Relaxed structures: Ga5AlP2As4

Shear strain was applied to Ga5AlP2As4 between [010] and [001]. The strain is the decrease of the right angle between them, in hundredths of a radian. Indices refer to the conventional cell of the ordered crystal (Pmm2). On the tetragonal axes of the simpler crystal in which Al and Ga aren't told apart, [001] is of the type <001> and [010] is of the type <100>. Only the atoms relaxed in the strained cells.

Ga5AlP2As4 (Pmm2), relaxed in SCAN (GPAW):
{"group": "Pmm2", "cell": {"a": 3.967, "b": 3.967, "c": 16.798}, "sites": [["Al", "1d", 0.5, 0.5, 0.5019], ["As", "1b", 0, 0.5, 0.2463], ["As", "1b", 0, 0.5, 0.5867], ["As", "1b", 0, 0.5, 0.9167], ["As", "1c", 0.5, 0, 0.417], ["Ga", "1a", 0, 0, 0.0016], ["Ga", "1a", 0, 0, 0.3314], ["Ga", "1a", 0, 0, 0.6721], ["Ga", "1d", 0.5, 0.5, 0.1612], ["Ga", "1d", 0.5, 0.5, 0.8317], ["P", "1c", 0.5, 0, 0.0814], ["P", "1c", 0.5, 0, 0.7519]]}

Ga5AlP2As4 (Pmm2), +1.8% shear strain between [010] and [001], relaxed in r2SCAN (VASP):
{"group": "Pm", "cell": {"a": 3.958, "b": 3.957, "c": 16.781, "beta": 91.03}, "sites": [["Al", "1b", 0.498, 0.5, 0.498], ["As", "1a", 0.501, 0, 0.7541], ["As", "1a", 0.5022, 0, 0.0833], ["As", "1a", 0.5035, 0, 0.4128], ["As", "1b", 0.0015, 0.5, 0.5833], ["Ga", "1a", 0.0001, 0, 0.3272], ["Ga", "1a", 0.9976, 0, 0.669], ["Ga", "1a", 0.9988, 0, 0.9982], ["Ga", "1b", 0.4972, 0.5, 0.8393], ["Ga", "1b", 0.4981, 0.5, 0.1684], ["P", "1b", 0.0005, 0.5, 0.9187], ["P", "1b", 0.0013, 0.5, 0.2478]]}

Ga5AlP2As4 (Pmm2), +1.8% shear strain between [010] and [001], relaxed in PBEsol (VASP):
{"group": "Pm", "cell": {"a": 3.957, "b": 3.956, "c": 16.75, "beta": 91.03}, "sites": [["Al", "1b", 0.4977, 0.5, 0.4979], ["As", "1a", 0.5009, 0, 0.7545], ["As", "1a", 0.5025, 0, 0.0832], ["As", "1a", 0.5038, 0, 0.4122], ["As", "1b", 0.0014, 0.5, 0.5837], ["Ga", "1a", 0.0001, 0, 0.3266], ["Ga", "1a", 0.9973, 0, 0.6693], ["Ga", "1a", 0.9989, 0, 0.998], ["Ga", "1b", 0.4973, 0.5, 0.8397], ["Ga", "1b", 0.4981, 0.5, 0.1684], ["P", "1b", 0.0007, 0.5, 0.9189], ["P", "1b", 0.0015, 0.5, 0.2475]]}

Ga5AlP2As4 (Pmm2), +1.8% shear strain between [010] and [001], relaxed in SCAN (GPAW):
{"group": "Pm", "cell": {"a": 3.966, "b": 3.967, "c": 16.801, "beta": 91.03}, "sites": [["Al", "1b", 0.5015, 0.5, 0.502], ["As", "1a", 0.4969, 0, 0.5867], ["As", "1a", 0.4978, 0, 0.9167], ["As", "1a", 0.499, 0, 0.2463], ["As", "1b", 0.998, 0.5, 0.417], ["Ga", "1a", 0.0006, 0, 0.6721], ["Ga", "1a", 0.0013, 0, 0.0016], ["Ga", "1a", 0.0025, 0, 0.3314], ["Ga", "1b", 0.5019, 0.5, 0.8318], ["Ga", "1b", 0.5026, 0.5, 0.1613], ["P", "1b", 0.9986, 0.5, 0.7519], ["P", "1b", 0.9992, 0.5, 0.0814]]}

Ga5AlP2As4 (Pmm2), +3.6% shear strain between [010] and [001], relaxed in r2SCAN (VASP):
{"group": "Pm", "cell": {"a": 3.959, "b": 3.957, "c": 16.783, "beta": 92.06}, "sites": [["Al", "1b", 0.4965, 0.5, 0.4979], ["As", "1a", 0.5019, 0, 0.7541], ["As", "1a", 0.5045, 0, 0.0833], ["As", "1a", 0.507, 0, 0.4129], ["As", "1b", 0.0036, 0.5, 0.5833], ["Ga", "1a", 0, 0, 0.3271], ["Ga", "1a", 0.995, 0, 0.6689], ["Ga", "1a", 0.9977, 0, 0.9981], ["Ga", "1b", 0.4944, 0.5, 0.8393], ["Ga", "1b", 0.4961, 0.5, 0.1683], ["P", "1b", 0.0009, 0.5, 0.9188], ["P", "1b", 0.0026, 0.5, 0.2478]]}

Ga5AlP2As4 (Pmm2), +3.6% shear strain between [010] and [001], relaxed in PBEsol (VASP):
{"group": "Pm", "cell": {"a": 3.957, "b": 3.956, "c": 16.752, "beta": 92.06}, "sites": [["Al", "1b", 0.4958, 0.5, 0.4978], ["As", "1a", 0.5016, 0, 0.7545], ["As", "1a", 0.5048, 0, 0.0833], ["As", "1a", 0.5081, 0, 0.4123], ["As", "1b", 0.0032, 0.5, 0.5837], ["Ga", "1a", 0.0007, 0, 0.3266], ["Ga", "1a", 0.9944, 0, 0.6692], ["Ga", "1a", 0.9976, 0, 0.998], ["Ga", "1b", 0.494, 0.5, 0.8397], ["Ga", "1b", 0.4959, 0.5, 0.1683], ["P", "1b", 0.0009, 0.5, 0.9189], ["P", "1b", 0.0029, 0.5, 0.2475]]}

Ga5AlP2As4 (Pmm2), +3.6% shear strain between [010] and [001], relaxed in SCAN (GPAW):
{"group": "Pm", "cell": {"a": 3.967, "b": 3.967, "c": 16.803, "beta": 92.06}, "sites": [["Al", "1b", 0.4967, 0.5, 0.498], ["As", "1a", 0.5018, 0, 0.7537], ["As", "1a", 0.5045, 0, 0.0834], ["As", "1a", 0.5061, 0, 0.4134], ["As", "1b", 0.0038, 0.5, 0.5831], ["Ga", "1a", 0.9948, 0, 0.6686], ["Ga", "1a", 0.9975, 0, 0.9983], ["Ga", "1a", 0.9989, 0, 0.3279], ["Ga", "1b", 0.4949, 0.5, 0.8387], ["Ga", "1b", 0.4964, 0.5, 0.1682], ["P", "1b", 0.0017, 0.5, 0.9186], ["P", "1b", 0.0031, 0.5, 0.2482]]}

Ga5AlP2As4 (Pmm2), +5.4% shear strain between [010] and [001], relaxed in r2SCAN (VASP):
{"group": "Pm", "cell": {"a": 3.96, "b": 3.957, "c": 16.787, "beta": 93.09}, "sites": [["Al", "1b", 0.4946, 0.5, 0.4979], ["As", "1a", 0.503, 0, 0.7542], ["As", "1a", 0.5067, 0, 0.0834], ["As", "1a", 0.5103, 0, 0.413], ["As", "1b", 0.0052, 0.5, 0.5834], ["Ga", "1a", 0.9927, 0, 0.6688], ["Ga", "1a", 0.9965, 0, 0.9981], ["Ga", "1a", 0.9997, 0, 0.3271], ["Ga", "1b", 0.4919, 0.5, 0.8392], ["Ga", "1b", 0.494, 0.5, 0.1683], ["P", "1b", 0.0016, 0.5, 0.9188], ["P", "1b", 0.0037, 0.5, 0.2479]]}

Ga5AlP2As4 (Pmm2), +5.4% shear strain between [010] and [001], relaxed in PBEsol (VASP):
{"group": "Pm", "cell": {"a": 3.958, "b": 3.956, "c": 16.755, "beta": 93.09}, "sites": [["Al", "1b", 0.4937, 0.5, 0.4977], ["As", "1a", 0.5025, 0, 0.7546], ["As", "1a", 0.5072, 0, 0.0834], ["As", "1a", 0.5122, 0, 0.4124], ["As", "1b", 0.0049, 0.5, 0.5838], ["Ga", "1a", 0.0011, 0, 0.3266], ["Ga", "1a", 0.9916, 0, 0.6692], ["Ga", "1a", 0.9963, 0, 0.998], ["Ga", "1b", 0.491, 0.5, 0.8396], ["Ga", "1b", 0.4938, 0.5, 0.1683], ["P", "1b", 0.0014, 0.5, 0.919], ["P", "1b", 0.0042, 0.5, 0.2476]]}

Ga5AlP2As4 (Pmm2), +5.4% shear strain between [010] and [001], relaxed in SCAN (GPAW):
{"group": "Pm", "cell": {"a": 3.967, "b": 3.967, "c": 16.806, "beta": 93.09}, "sites": [["Al", "1b", 0.495, 0.5, 0.4979], ["As", "1a", 0.503, 0, 0.7538], ["As", "1a", 0.5066, 0, 0.0834], ["As", "1a", 0.5092, 0, 0.4135], ["As", "1b", 0.0056, 0.5, 0.5831], ["Ga", "1a", 0.9925, 0, 0.6685], ["Ga", "1a", 0.9961, 0, 0.9983], ["Ga", "1a", 0.9983, 0, 0.3278], ["Ga", "1b", 0.4924, 0.5, 0.8386], ["Ga", "1b", 0.4943, 0.5, 0.1682], ["P", "1b", 0.0026, 0.5, 0.9186], ["P", "1b", 0.0044, 0.5, 0.2482]]}
